Crystal record: Ca2LaZn2Ga2 (R-3m)

The starting structure is a calculated one from the Alexandria database (agm004551423).

Method
The geometry is from r2SCAN (our DFT code, 500 eV cutoff) under symmetry constraints. Values from PBEsol (our DFT code) and the machine-learned potential MACE-MPA-0 follow a separate relaxation.

Computing times, on virtual CPUs of a shared AMD EPYC server
Method | k-points | One run
r2SCAN (our DFT code) | 10×10×10 | 98 s on 2 CPUs
r2SCAN (VASP) | 10×10×10 | not given
PBEsol (our DFT code) | 10×10×10 | 95 s on 1 CPU
r2SCAN+D3(BJ) (our DFT code) | 10×10×10 | 90 s on 1 CPU
OFR2 (VASP) | 10×10×10 | not given
HSE06 (our DFT code) | 10×10×10 | 3.4 min on 16 CPUs
MACE-MPA-0 | n/a | under 1 s on 1 CPU
One run is the wall time to compute the 7-atom cell from scratch, at fixed geometry with those k-points, plus any analysis of its bands, orbitals and charges, which differs between methods.

The density of states is a broadened average over interpolated bands, and can be 20% or more from the value at the Fermi level itself.

Structure
The crystal is trigonal (R-3m). Its primitive cell in extended XYZ format, in Å:
7
Lattice="2.2148 3.8361 0 -2.2148 3.8361 0 0 -2.5574 10.7359" pbc="T T T"
Ca 0 0 3.864
Ca 0 5.115 6.872
Zn 0 2.557 2.033
Zn 0 2.557 8.703
Ga 0 0 8.675
Ga 0 5.115 2.061
La 0 0 0

Properties
Property | r2SCAN | PBEsol | MACE-MPA-0
Formation energy (eV/atom) | −0.481 | −0.419 | −0.421
Volume per atom (Å³) | 26.06 | 25.01 | 26.09
Bulk modulus (GPa) | n/a | 31 | 20
Density of states at E_F (states/eV per atom) | 0.44 | 0.49 | n/a
Shear modulus (GPa) | n/a | 27 | 17
Debye temperature from elasticity (K) | n/a | 270 | 215
Highest phonon at Γ (cm⁻¹) | n/a | 206 | 167

It has no band gap in r2SCAN. It has none in HSE06 either.

Stability
At 0 K, PBEsol finds no imaginary vibration at the zone centre, though MACE-MPA-0 finds a vibration that is very soft or unstable.